Relaxed structures from a DFT study of Mg on Si's site in GeSi (F-43m); ordered model

They can include metastable forms, forms that only their symmetry keeps from distorting, and reference structures, such as a clean host or a free molecule. Many lattices were held, and may come from another functional.

A supercell with the defect (32 Ge, 1 Mg and 31 Si atoms, charge -2), relaxed in r2SCAN:
64
Lattice="0 11.1066 0 -11.1066 0 0 0 0 11.1066" pbc="T T T"
Ge -5.57 0.005 0.004
Ge -2.759 2.772 0.004
Ge -11.101 5.536 0.004
Ge -5.538 5.568 0.01
Ge -8.334 8.348 0.004
Ge -2.79 8.316 0.01
Mg -9.719 1.39 1.388
Si -4.165 1.388 1.389
Si -6.932 4.175 1.352
Si -1.399 4.174 1.426
Si -9.719 6.941 1.389
Si -4.165 6.942 1.389
Si -6.933 9.708 1.427
Si -1.398 9.708 1.351
Ge -2.759 0.005 2.771
Ge -5.57 2.772 2.772
Ge -0.048 2.826 2.826
Ge -8.334 5.536 2.771
Ge -2.791 5.568 2.766
Ge -11.101 8.348 2.771
Ge -5.539 8.316 2.766
Ge -8.282 11.06 2.824
Si -6.932 1.35 4.175
Si -1.399 1.425 4.175
Si -9.756 4.175 4.176
Si -4.167 4.158 4.159
Si -6.948 6.939 4.159
Si -1.383 6.943 4.159
Si -9.681 9.708 4.175
Si -4.164 9.724 4.159
Ge -11.101 0.005 5.536
Ge -8.334 2.773 5.536
Ge -5.557 5.549 5.548
Ge -2.772 8.334 5.549
Ge -5.539 0.011 5.567
Ge -2.79 2.767 5.567
Ge -11.096 5.568 5.567
Ge -8.34 8.317 5.567
Si -9.719 1.388 6.942
Si -4.166 1.388 6.942
Si -6.948 4.158 6.94
Si -1.382 4.158 6.944
Si -9.719 6.942 6.942
Si -4.165 6.941 6.942
Si -6.948 9.724 6.944
Si -1.383 9.724 6.94
Ge -8.334 0.005 8.347
Ge -2.791 0.011 8.315
Ge -11.102 2.772 8.347
Ge -5.539 2.767 8.316
Ge -2.772 5.549 8.334
Ge -8.34 5.568 8.315
Ge -11.096 8.316 8.316
Ge -5.557 8.334 8.333
Si -6.932 1.425 9.709
Si -1.399 1.35 9.709
Si -9.681 4.174 9.709
Si -4.163 4.158 9.725
Si -6.948 6.943 9.725
Si -1.382 6.939 9.725
Si -9.756 9.708 9.709
Si -4.167 9.724 9.725
Ge -8.28 2.826 11.057
Ge -0.048 11.06 11.058

A supercell with the defect (108 Ge, 1 Mg and 107 Si atoms, charge -2), relaxed in r2SCAN:
216
Lattice="0 16.6599 0 -16.6599 0 0 0 0 16.6599" pbc="T T T"
Ge -11.129 0.006 0.005
Ge -5.549 0.001 0.001
Ge -8.333 2.776 0.001
Ge -2.753 2.772 0.005
Ge -16.654 5.531 0.005
Ge -11.082 5.578 0.011
Ge -5.551 5.553 -0.001
Ge -13.884 8.326 0.001
Ge -8.32 8.34 -0.001
Ge -2.775 8.328 -0.001
Ge -11.107 11.109 -0.001
Ge -5.562 11.097 -0.001
Ge 0.001 11.111 0.001
Ge -13.888 13.906 0.005
Ge -8.331 13.884 -0.001
Ge -2.801 13.859 0.011
Si -12.48 4.18 1.349
Si -1.404 15.256 1.349
Mg -15.272 1.388 1.389
Si -9.729 1.388 1.389
Si -4.155 1.388 1.389
Si -6.942 4.163 1.389
Si -1.404 4.18 1.428
Si -15.272 6.931 1.389
Si -9.7 6.96 1.386
Si -4.184 6.96 1.391
Si -12.496 9.718 1.389
Si -6.942 9.718 1.389
Si -1.387 9.718 1.389
Si -15.272 12.504 1.389
Si -9.7 12.476 1.391
Si -4.184 12.476 1.386
Si -12.48 15.256 1.428
Si -6.942 15.272 1.389
Ge -8.333 0.001 2.775
Ge -2.753 0.006 2.771
Ge -11.129 2.772 2.771
Ge -5.549 2.776 2.775
Ge -0.056 2.833 2.832
Ge -13.888 5.531 2.771
Ge -8.331 5.553 2.777
Ge -2.801 5.578 2.765
Ge -11.107 8.328 2.777
Ge -5.562 8.34 2.777
Ge 0.001 8.326 2.775
Ge -13.884 11.111 2.775
Ge -8.32 11.097 2.777
Ge -2.775 11.109 2.777
Ge -16.654 13.906 2.771
Ge -11.082 13.859 2.765
Ge -5.551 13.884 2.777
Ge -13.827 16.604 2.832
Si -12.48 1.349 4.181
Si -6.942 1.388 4.164
Si -1.404 1.427 4.181
Si -15.311 4.18 4.181
Si -9.729 4.155 4.156
Si -4.162 4.166 4.167
Si -12.505 6.931 4.156
Si -6.943 6.94 4.166
Si -1.39 6.938 4.167
Si -15.272 9.718 4.164
Si -9.72 9.717 4.166
Si -4.164 9.719 4.166
Si -12.494 12.498 4.167
Si -6.941 12.496 4.166
Si -1.379 12.505 4.156
Si -15.233 15.256 4.181
Si -9.722 15.27 4.167
Si -4.155 15.281 4.156
Ge -16.654 0.006 5.53
Ge -13.888 2.772 5.53
Ge -11.111 5.549 5.548
Ge -2.772 13.888 5.548
Ge -11.082 0.011 5.577
Ge -5.551 0 5.552
Ge -8.331 2.778 5.552
Ge -2.801 2.766 5.577
Ge -16.648 5.578 5.577
Ge -5.553 5.553 5.552
Ge -13.882 8.328 5.552
Ge -8.331 8.329 5.553
Ge -2.775 8.33 5.552
Ge -11.107 11.107 5.552
Ge -5.551 11.109 5.553
Ge 0 11.109 5.552
Ge -13.894 13.859 5.577
Ge -8.33 13.884 5.552
Si -15.272 1.388 6.932
Si -12.505 4.155 6.932
Si -6.943 4.165 6.941
Si -1.39 4.166 6.939
Si -9.722 6.938 6.938
Si -4.164 6.94 6.941
Si -12.495 9.717 6.941
Si -6.942 9.718 6.941
Si -1.389 9.719 6.941
Si -9.72 12.495 6.941
Si -4.162 12.498 6.938
Si -12.494 15.27 6.939
Si -6.941 15.271 6.941
Si -1.379 15.281 6.932
Si -9.7 1.386 6.96
Si -4.184 1.39 6.96
Si -15.274 6.96 6.96
Si -15.269 12.476 6.96
Ge -13.884 0.001 8.326
Ge -8.32 0 8.339
Ge -2.775 0 8.328
Ge -11.107 2.778 8.328
Ge -5.562 2.778 8.339
Ge 0.001 2.776 8.326
Ge -13.882 5.553 8.328
Ge -8.331 5.554 8.328
Ge -2.775 5.553 8.329
Ge -11.106 8.329 8.328
Ge -5.552 8.33 8.329
Ge 0 8.34 8.339
Ge -13.882 11.097 8.339
Ge -8.33 11.107 8.329
Ge -2.776 11.109 8.328
Ge -11.107 13.884 8.329
Ge -5.551 13.884 8.328
Ge 0 13.884 8.328
Si -12.496 1.388 9.719
Si -6.942 1.388 9.719
Si -1.387 1.388 9.719
Si -15.272 4.163 9.719
Si -9.72 4.165 9.718
Si -4.164 4.165 9.72
Si -12.495 6.94 9.718
Si -6.942 6.94 9.719
Si -1.389 6.94 9.72
Si -15.272 9.718 9.719
Si -9.72 9.718 9.719
Si -4.164 9.718 9.719
Si -12.495 12.496 9.72
Si -6.942 12.496 9.719
Si -1.389 12.496 9.718
Si -15.272 15.272 9.719
Si -9.72 15.271 9.72
Si -4.164 15.271 9.718
Ge -11.107 0 11.108
Ge -5.562 0 11.097
Ge 0.001 0.001 11.11
Ge -13.884 2.776 11.11
Ge -8.32 2.778 11.097
Ge -2.775 2.778 11.108
Ge -11.107 5.553 11.106
Ge -5.551 5.554 11.108
Ge 0 5.553 11.108
Ge -13.882 8.34 11.097
Ge -8.33 8.33 11.107
Ge -2.776 8.329 11.108
Ge -11.106 11.109 11.108
Ge -5.552 11.107 11.107
Ge 0 11.097 11.097
Ge -13.882 13.884 11.108
Ge -8.331 13.884 11.108
Ge -2.775 13.884 11.106
Si -15.272 1.388 12.505
Si -9.7 1.39 12.477
Si -4.184 1.386 12.477
Si -12.494 4.166 12.498
Si -6.941 4.165 12.496
Si -1.379 4.155 12.506
Si -9.72 6.94 12.496
Si -4.162 6.938 12.499
Si -15.269 6.96 12.477
Si -12.495 9.719 12.496
Si -6.942 9.718 12.496
Si -1.389 9.717 12.496
Si -15.274 12.476 12.477
Si -9.722 12.498 12.499
Si -4.164 12.495 12.496
Si -12.505 15.281 12.506
Si -6.943 15.271 12.496
Si -1.39 15.27 12.498
Ge -13.888 0.006 13.906
Ge -8.331 0 13.884
Ge -2.801 0.011 13.859
Ge -16.654 2.772 13.906
Ge -11.082 2.766 13.859
Ge -5.551 2.778 13.884
Ge -2.772 5.549 13.888
Ge -13.894 5.578 13.859
Ge -8.33 5.553 13.884
Ge -11.107 8.33 13.884
Ge -5.551 8.329 13.883
Ge 0 8.328 13.884
Ge -13.882 11.109 13.884
Ge -8.331 11.109 13.883
Ge -2.775 11.107 13.884
Ge -16.648 13.859 13.859
Ge -11.111 13.888 13.888
Ge -5.553 13.884 13.884
Si -1.404 1.349 15.257
Si -12.48 1.427 15.257
Si -6.942 1.388 15.273
Si -15.233 4.18 15.257
Si -9.722 4.166 15.27
Si -4.155 4.155 15.282
Si -12.494 6.938 15.27
Si -6.941 6.94 15.271
Si -1.379 6.931 15.282
Si -15.272 9.718 15.273
Si -9.72 9.719 15.271
Si -4.164 9.717 15.271
Si -12.505 12.505 15.282
Si -6.943 12.496 15.271
Si -1.39 12.498 15.27
Si -15.311 15.256 15.257
Si -9.729 15.281 15.282
Si -4.162 15.27 15.27
Ge -13.827 2.833 16.604
Ge -0.056 16.604 16.604

A supercell with the defect (32 Ge, 1 Mg and 31 Si atoms, charge -2), relaxed in HSE06 with r2SCAN's correction to the forces for the k-mesh:
64
Lattice="0 11.0927 0 -11.0927 0 0 0 0 11.0927" pbc="T T T"
Ge -5.563 0.005 0.004
Ge -2.755 2.77 0.004
Ge -11.087 5.53 0.004
Ge -5.53 5.562 0.009
Ge -8.323 8.338 0.004
Ge -2.787 8.306 0.009
Mg -9.705 1.39 1.384
Si -4.16 1.386 1.387
Si -6.921 4.171 1.351
Si -1.398 4.17 1.425
Si -9.707 6.933 1.387
Si -4.16 6.933 1.388
Si -6.923 9.695 1.425
Si -1.399 9.694 1.351
Ge -2.756 0.005 2.768
Ge -5.563 2.769 2.768
Ge -0.05 2.822 2.823
Ge -8.324 5.53 2.768
Ge -2.787 5.561 2.762
Ge -11.088 8.337 2.768
Ge -5.532 8.306 2.763
Ge -8.271 11.044 2.822
Si -6.923 1.349 4.171
Si -1.399 1.422 4.172
Si -9.744 4.17 4.171
Si -4.163 4.153 4.154
Si -6.94 6.93 4.154
Si -1.381 6.933 4.155
Si -9.671 9.694 4.172
Si -4.159 9.711 4.155
Ge -11.088 0.005 5.529
Ge -8.323 2.77 5.528
Ge -5.55 5.543 5.541
Ge -2.768 8.324 5.542
Ge -5.532 0.011 5.56
Ge -2.787 2.765 5.56
Ge -11.082 5.561 5.56
Ge -8.328 8.306 5.56
Si -9.707 1.386 6.934
Si -4.16 1.386 6.933
Si -6.94 4.153 6.932
Si -1.38 4.153 6.936
Si -9.707 6.933 6.933
Si -4.16 6.932 6.934
Si -6.94 9.712 6.936
Si -1.382 9.711 6.933
Ge -8.324 0.005 8.336
Ge -2.787 0.01 8.305
Ge -11.088 2.769 8.336
Ge -5.531 2.764 8.304
Ge -2.768 5.543 8.323
Ge -8.329 5.562 8.303
Ge -11.082 8.306 8.305
Ge -5.55 8.325 8.323
Si -1.399 1.349 9.696
Si -6.922 1.422 9.695
Si -9.67 4.171 9.695
Si -4.158 4.153 9.713
Si -6.94 6.934 9.713
Si -1.381 6.93 9.713
Si -9.744 9.695 9.696
Si -4.163 9.712 9.713
Ge -8.266 2.827 11.04
Ge -0.05 11.044 11.044

A supercell with the defect (32 Ge, 1 Mg and 31 Si atoms, charge -2), relaxed in PBEsol with r2SCAN's correction to the forces for the k-mesh:
64
Lattice="0 11.1205 0 -11.1205 0 0 0 0 11.1205" pbc="T T T"
Ge -5.579 0.005 0.005
Ge -2.762 2.775 0.005
Ge -11.116 5.541 0.004
Ge -5.545 5.575 0.01
Ge -2.793 8.327 0.01
Ge -8.345 8.359 0.004
Mg -9.728 1.394 1.387
Si -4.172 1.389 1.391
Si -6.939 4.181 1.354
Si -1.402 4.179 1.428
Si -9.731 6.949 1.391
Si -4.171 6.95 1.39
Si -6.941 9.718 1.428
Si -1.401 9.72 1.353
Ge -2.761 0.006 2.774
Ge -5.579 2.776 2.776
Ge -0.046 2.827 2.827
Ge -8.345 5.542 2.775
Ge -2.794 5.576 2.769
Ge -5.545 8.326 2.769
Ge -11.114 8.36 2.774
Ge -8.294 11.076 2.825
Si -6.941 1.352 4.182
Si -1.401 1.426 4.182
Si -9.769 4.18 4.182
Si -4.172 4.163 4.164
Si -6.958 6.948 4.164
Si -1.383 6.952 4.163
Si -9.693 9.72 4.181
Si -4.169 9.737 4.164
Ge -11.115 0.006 5.541
Ge -8.345 2.776 5.543
Ge -5.545 0.011 5.574
Ge -2.794 2.771 5.574
Ge -11.109 5.576 5.574
Ge -5.564 5.556 5.556
Ge -8.35 8.327 5.574
Ge -2.775 8.345 5.555
Si -6.958 4.163 6.95
Si -1.384 9.737 6.949
Si -9.731 1.389 6.952
Si -4.171 1.39 6.951
Si -1.383 4.163 6.952
Si -4.171 6.95 6.951
Si -9.731 6.95 6.951
Si -6.958 9.737 6.953
Ge -2.795 0.011 8.324
Ge -5.545 2.77 8.326
Ge -8.351 5.575 8.325
Ge -2.775 5.556 8.345
Ge -11.11 8.326 8.325
Ge -5.564 8.345 8.344
Ge -8.345 0.005 8.359
Ge -11.116 2.776 8.359
Si -6.94 1.426 9.72
Si -1.403 1.352 9.721
Si -9.694 4.181 9.72
Si -4.169 4.163 9.738
Si -1.384 6.948 9.738
Si -6.958 6.951 9.738
Si -9.769 9.718 9.721
Si -4.172 9.737 9.738
Ge -8.289 2.831 11.07
Ge -0.046 11.075 11.073
